Relaxed structures: Ba2LuNbO6

In Ba2LuNbO6, every Lu atom was replaced by Y or La. Each began in the structure of Ba2LuNbO6, and the atoms and the lattice relaxed within its symmetry.

Ba2LaNbO6 (Fm-3m), held on the lattice of Ba2LuNbO6, relaxed in PBE (VASP):
{"group": "Fm-3m", "cell": {"a": 8.432}, "sites": [["Ba", "8c", 0.25, 0.25, 0.25], ["La", "4b", 0, 0, 0.5], ["Nb", "4a", 0, 0, 0], ["O", "24e", 0, 0, 0.2314]]}
